Relaxed structures: FeGa3

In FeGa3, one Fe atom in 8 was replaced by Na, Nb or Ta. All runs used one cell of 32 atoms, in which the atoms and the lattice relaxed.

Na substituting for Fe in FeGa3 (P42/mnm), 1 in 8, spin-polarized, relaxed in r2SCAN (doubtful):
{"group": "Imm2", "cell": {"a": 8.905, "b": 12.718, "c": 9.064}, "sites": [["Fe", "2a", 0, 0, 0.8454], ["Fe", "2b", 0, 0.5, 0.1623], ["Fe", "2b", 0, 0.5, 0.8557], ["Fe", "8e", 0.1563, 0.2505, 0.5082], ["Ga", "4c", 0.2304, 0.5, 0.7438], ["Ga", "4c", 0.2445, 0, 0.7342], ["Ga", "4d", 0, 0.1109, 0.3881], ["Ga", "4d", 0, 0.1381, 0.6677], ["Ga", "4d", 0, 0.3633, 0.6668], ["Ga", "4d", 0, 0.3711, 0.3566], ["Ga", "8e", 0.154, 0.3801, 0.0035], ["Ga", "8e", 0.163, 0.1258, 0.9643], ["Ga", "8e", 0.2204, 0.2293, 0.2443], ["Na", "2a", 0, 0, 0.1411]]}

Na substituting for Fe in FeGa3 (P42/mnm), 1 in 8, spin-polarized, relaxed in PBEsol (doubtful):
{"group": "Imm2", "cell": {"a": 8.875, "b": 12.633, "c": 9.029}, "sites": [["Fe", "2a", 0, 0, 0.8453], ["Fe", "2b", 0, 0.5, 0.1599], ["Fe", "2b", 0, 0.5, 0.8571], ["Fe", "8e", 0.1541, 0.2511, 0.5078], ["Ga", "4c", 0.2334, 0.5, 0.7491], ["Ga", "4c", 0.2462, 0, 0.7348], ["Ga", "4d", 0, 0.1107, 0.3871], ["Ga", "4d", 0, 0.1379, 0.668], ["Ga", "4d", 0, 0.365, 0.6671], ["Ga", "4d", 0, 0.3717, 0.3537], ["Ga", "8e", 0.1539, 0.3789, 0.0049], ["Ga", "8e", 0.1624, 0.1268, 0.9634], ["Ga", "8e", 0.2204, 0.23, 0.2437], ["Na", "2a", 0, 0, 0.1395]]}

Na substituting for Fe in FeGa3 (P42/mnm), 1 in 8, spin-polarized, relaxed in r2SCAN+rVV10 (doubtful):
{"group": "Imm2", "cell": {"a": 8.889, "b": 12.645, "c": 9.024}, "sites": [["Fe", "2a", 0, 0, 0.8459], ["Fe", "2b", 0, 0.5, 0.1616], ["Fe", "2b", 0, 0.5, 0.855], ["Fe", "8e", 0.1559, 0.2502, 0.508], ["Ga", "4c", 0.229, 0.5, 0.7403], ["Ga", "4c", 0.2443, 0, 0.7339], ["Ga", "4d", 0, 0.1097, 0.3898], ["Ga", "4d", 0, 0.1386, 0.6694], ["Ga", "4d", 0, 0.3629, 0.6671], ["Ga", "4d", 0, 0.3715, 0.3564], ["Ga", "8e", 0.154, 0.3801, 0.0025], ["Ga", "8e", 0.1628, 0.1257, 0.9657], ["Ga", "8e", 0.2197, 0.2299, 0.2442], ["Na", "2a", 0, 0, 0.1423]]}

Nb substituting for Fe in FeGa3 (P42/mnm), 1 in 8, spin-polarized, relaxed in r2SCAN (doubtful):
{"group": "Imm2", "cell": {"a": 8.885, "b": 13.416, "c": 8.771}, "sites": [["Fe", "2a", 0, 0, 0.8481], ["Fe", "2b", 0, 0.5, 0.1655], ["Fe", "2b", 0, 0.5, 0.8481], ["Fe", "8e", 0.1549, 0.246, 0.5023], ["Ga", "4c", 0.2353, 0.5, 0.7419], ["Ga", "4c", 0.2479, 0, 0.7502], ["Ga", "4d", 0, 0.1318, 0.6559], ["Ga", "4d", 0, 0.1333, 0.3469], ["Ga", "4d", 0, 0.3629, 0.6605], ["Ga", "4d", 0, 0.3652, 0.3492], ["Ga", "8e", 0.1579, 0.384, 0.0016], ["Ga", "8e", 0.1638, 0.1321, 0.9957], ["Ga", "8e", 0.2465, 0.2492, 0.2506], ["Nb", "2a", 0, 0, 0.1286]]}

Nb substituting for Fe in FeGa3 (P42/mnm), 1 in 8, spin-polarized, relaxed in PBEsol:
{"group": "Imm2", "cell": {"a": 8.859, "b": 13.298, "c": 8.723}, "sites": [["Fe", "2a", 0, 0, 0.8496], ["Fe", "2b", 0, 0.5, 0.1641], ["Fe", "2b", 0, 0.5, 0.8502], ["Fe", "8e", 0.1531, 0.2459, 0.5032], ["Ga", "4c", 0.2363, 0.5, 0.7431], ["Ga", "4c", 0.2492, 0, 0.7512], ["Ga", "4d", 0, 0.1293, 0.6562], ["Ga", "4d", 0, 0.1318, 0.3462], ["Ga", "4d", 0, 0.3634, 0.6636], ["Ga", "4d", 0, 0.3659, 0.3477], ["Ga", "8e", 0.1579, 0.3837, 0.0027], ["Ga", "8e", 0.1649, 0.1321, 0.9928], ["Ga", "8e", 0.2446, 0.2482, 0.25], ["Nb", "2a", 0, 0, 0.1253]]}

Nb substituting for Fe in FeGa3 (P42/mnm), 1 in 8, spin-polarized, relaxed in r2SCAN+rVV10 (doubtful):
{"group": "Imm2", "cell": {"a": 8.852, "b": 13.351, "c": 8.741}, "sites": [["Fe", "2a", 0, 0, 0.8485], ["Fe", "2b", 0, 0.5, 0.1652], ["Fe", "2b", 0, 0.5, 0.8486], ["Fe", "8e", 0.1545, 0.2459, 0.5024], ["Ga", "4c", 0.2353, 0.5, 0.742], ["Ga", "4c", 0.248, 0, 0.7501], ["Ga", "4d", 0, 0.1313, 0.6559], ["Ga", "4d", 0, 0.1329, 0.3471], ["Ga", "4d", 0, 0.3631, 0.6612], ["Ga", "4d", 0, 0.3658, 0.3493], ["Ga", "8e", 0.1577, 0.3839, 0.0022], ["Ga", "8e", 0.1637, 0.1323, 0.9946], ["Ga", "8e", 0.2459, 0.2486, 0.2503], ["Nb", "2a", 0, 0, 0.1281]]}

Ta substituting for Fe in FeGa3 (P42/mnm), 1 in 8, spin-polarized, relaxed in r2SCAN (doubtful):
{"group": "Imm2", "cell": {"a": 8.879, "b": 13.428, "c": 8.761}, "sites": [["Fe", "2a", 0, 0, 0.8488], ["Fe", "2b", 0, 0.5, 0.1653], ["Fe", "2b", 0, 0.5, 0.8478], ["Fe", "8e", 0.1548, 0.2459, 0.5022], ["Ga", "4c", 0.2344, 0.5, 0.7406], ["Ga", "4c", 0.2477, 0, 0.7502], ["Ga", "4d", 0, 0.1312, 0.6556], ["Ga", "4d", 0, 0.1334, 0.3463], ["Ga", "4d", 0, 0.3627, 0.6607], ["Ga", "4d", 0, 0.3654, 0.349], ["Ga", "8e", 0.1579, 0.3841, 0.0017], ["Ga", "8e", 0.1641, 0.1322, 0.9965], ["Ga", "8e", 0.2468, 0.2494, 0.2508], ["Ta", "2a", 0, 0, 0.1285]]}

Ta substituting for Fe in FeGa3 (P42/mnm), 1 in 8, spin-polarized, relaxed in PBEsol:
{"group": "Imm2", "cell": {"a": 8.863, "b": 13.304, "c": 8.716}, "sites": [["Fe", "2a", 0, 0, 0.1502], ["Fe", "2b", 0, 0.5, 0.15], ["Fe", "2b", 0, 0.5, 0.8361], ["Fe", "8e", 0.1529, 0.2458, 0.4968], ["Ga", "4c", 0.2354, 0.5, 0.2581], ["Ga", "4c", 0.2492, 0, 0.2488], ["Ga", "4d", 0, 0.129, 0.344], ["Ga", "4d", 0, 0.1321, 0.6541], ["Ga", "4d", 0, 0.3632, 0.3363], ["Ga", "4d", 0, 0.3659, 0.6525], ["Ga", "8e", 0.158, 0.3837, 0.9974], ["Ga", "8e", 0.1655, 0.1321, 0.0064], ["Ga", "8e", 0.2447, 0.2485, 0.7499], ["Ta", "2a", 0, 0, 0.8745]]}

Ta substituting for Fe in FeGa3 (P42/mnm), 1 in 8, spin-polarized, relaxed in r2SCAN+rVV10 (doubtful):
{"group": "Imm2", "cell": {"a": 8.852, "b": 13.35, "c": 8.736}, "sites": [["Fe", "2a", 0, 0, 0.8492], ["Fe", "2b", 0, 0.5, 0.1648], ["Fe", "2b", 0, 0.5, 0.8483], ["Fe", "8e", 0.1545, 0.246, 0.5024], ["Ga", "4c", 0.2344, 0.5, 0.7407], ["Ga", "4c", 0.2478, 0, 0.7501], ["Ga", "4d", 0, 0.1311, 0.656], ["Ga", "4d", 0, 0.133, 0.3471], ["Ga", "4d", 0, 0.3628, 0.6613], ["Ga", "4d", 0, 0.3658, 0.3491], ["Ga", "8e", 0.1579, 0.3839, 0.0019], ["Ga", "8e", 0.1641, 0.132, 0.9952], ["Ga", "8e", 0.246, 0.2489, 0.2505], ["Ta", "2a", 0, 0, 0.1289]]}
